Relaxed structures: SrTiO3

In SrTiO3, one Sr atom in 8 was replaced by Ba or La. All runs used one cell of 40 atoms, in which the atoms and the lattice relaxed.

SrTiO3 (R-3c), relaxed in PBEsol:
{"group": "R-3c", "cell": {"a": 5.505, "c": 13.444}, "sites": [["O", "18e", 0, 0.4731, 0.75], ["Sr", "6a", 0, 0, 0.25], ["Ti", "6b", 0, 0, 0]]}

Ba substituting for Sr in SrTiO3 (R-3c), 1 in 8, relaxed in PBEsol:
{"group": "R32", "cell": {"a": 11.036, "c": 13.5}, "sites": [["Ba", "3b", 0, 0, 0.5], ["O", "9d", 0, 0.2395, 0], ["O", "9d", 0, 0.7418, 0], ["O", "9e", 0, 0.2601, 0.5], ["O", "9e", 0, 0.754, 0.5], ["O", "18f", 0.0743, 0.9084, 0.1659], ["O", "18f", 0.0754, 0.1687, 0.6686], ["Sr", "3a", 0, 0, 0], ["Sr", "9d", 0, 0.5002, 0], ["Sr", "9e", 0, 0.5007, 0.5], ["Ti", "6c", 0, 0, 0.2487], ["Ti", "18f", 0.0015, 0.5008, 0.7496]]}

La substituting for Sr in SrTiO3 (R-3c), 1 in 8, relaxed in PBEsol:
{"group": "R32", "cell": {"a": 11.019, "c": 13.44}, "sites": [["La", "3b", 0, 0, 0.5], ["O", "9d", 0, 0.2357, 0], ["O", "9d", 0, 0.7341, 0], ["O", "9e", 0, 0.2634, 0.5], ["O", "9e", 0, 0.7711, 0.5], ["O", "18f", 0.0666, 0.164, 0.664], ["O", "18f", 0.0681, 0.9007, 0.1673], ["Sr", "3a", 0, 0, 0], ["Sr", "9d", 0, 0.5001, 0], ["Sr", "9e", 0, 0.4988, 0.5], ["Ti", "6c", 0, 0, 0.2497], ["Ti", "18f", 0.001, 0.5002, 0.7498]]}

La substituting for Sr in SrTiO3 (R-3c), 1 in 8, relaxed in r2SCAN:
{"group": "R32", "cell": {"a": 11.066, "c": 13.517}, "sites": [["La", "3b", 0, 0, 0.5], ["O", "9d", 0, 0.2384, 0], ["O", "9d", 0, 0.7369, 0], ["O", "9e", 0, 0.2605, 0.5], ["O", "9e", 0, 0.7679, 0.5], ["O", "18f", 0.0695, 0.1642, 0.6641], ["O", "18f", 0.0708, 0.9036, 0.1672], ["Sr", "3a", 0, 0, 0], ["Sr", "9d", 0, 0.5001, 0], ["Sr", "9e", 0, 0.499, 0.5], ["Ti", "6c", 0, 0, 0.2494], ["Ti", "18f", 0.001, 0.5002, 0.7497]]}
